Magnetic moments of Na2V2O5F2 (C2/c)

The starting structure is that of K2P2O5F2 (C2/c), with P replaced by V, and K replaced by Na.

VASP relaxed the atoms and the lattice in PBE+U, with PBE PAW potentials (O, F, Na_pv, V_pv), a 520 eV cutoff, Gaussian smearing of 0.05 eV, U = 3.25 eV on V d and 3×3×4 k-points along the computed cell's own vectors. r2SCAN was run once at that geometry, with no U, from the same starting spins. The spins are collinear and spin–orbit coupling is left out, so no moment has an orbital part. An atom's moment is the part within a sphere round it, so the atoms' moments needn't add up to the cell's.

Computing times, on virtual CPUs of a shared server
Method | k-points | Work | Runs | Total CPU time
PBE+U (VASP) | 3×3×4 | 1 cell of 22 atoms, relaxed | 4 | 3.2 h
r2SCAN (VASP) | 3×3×4 | 1 cell of 22 atoms, fixed geometry | 1 | 2.8 h
A total includes any relaxation, mostly from another method's geometry, and further runs for band edges, spin states, other properties or references, whose cells and meshes can differ.

The atoms moved far, or the cell changed much in shape, as it relaxed. So its bonds may not be those of the starting structure. The PBE+U formation energy is against the pure elements, each relaxed by the same method but with no U on V. It includes the fitted corrections of Wang et al. (2021) that the Materials Project uses: −0.687 eV for each O, −0.462 eV for each F and −1.700 eV for each V. In a test on known compounds, such values lay typically 0.05 eV per atom from measured enthalpies, and over 0.18 in one case of ten. It doesn't show whether the crystal is stable against other compounds.

The crystal is monoclinic (C2/c). Its 22-atom cell in fractional coordinates:
a, b, c = 8.603, 8.603, 6.452 Å; α, β, γ = 96.76°, 96.76°, 60.87°
O 0.243 0.5006 0.4627
O 0.757 0.4994 0.5373
O 0.794 0.206 0.25
O 0.4994 0.757 0.0373
O 0.5006 0.243 0.9627
O 0.4588 0.9043 0.6759
O 0.5412 0.0957 0.3241
O 0.0957 0.5412 0.8241
O 0.9043 0.4588 0.1759
O 0.206 0.794 0.75
F 0.8904 0.7846 0.5178
F 0.1096 0.2154 0.4822
F 0.7846 0.8904 0.0178
F 0.2154 0.1096 0.9822
Na 0.3772 0.2152 0.6219
Na 0.6228 0.7848 0.3781
Na 0.2152 0.3772 0.1219
Na 0.7848 0.6228 0.8781
V 0.1133 0.652 0.6396
V 0.652 0.1133 0.1396
V 0.8867 0.3481 0.3604
V 0.3481 0.8867 0.8604

Spin moments in μB, in the same order of atoms:
PBE+U: 0.00 0.00 0.00 0.00 0.00 0.00 0.00 0.00 0.00 0.00 0.00 0.00 0.00 0.00 0.00 0.00 0.00 0.00 0.00 0.00 0.00 0.00
r2SCAN: 0.00 0.00 0.00 0.00 0.00 0.00 0.00 0.00 0.00 0.00 0.00 0.00 0.00 0.00 0.00 0.00 0.00 0.00 0.00 0.00 0.00 0.00

Net spin moment of the 22-atom cell: PBE+U gives 0.00 μB, r2SCAN gives 0.00 μB
Formation energy: PBE+U gives −2.529 eV/atom
Volume: PBE+U gives 18.78 Å³ per atom

In PBE+U the state given has no atom with a moment of 0.1 μB or more, and a gap at the computed k-points. Its spins started with sizes of 3 μB on V. The crystal was first relaxed from a start with parallel spins, and two other patterns of signs were then tried at that geometry. Both ended with much the same moments as the first. An order that wasn't tried may lie lower. The relaxation kept the symmetry of the atoms and their starting spins. Any distortions of under 0.02 Å were then averaged out.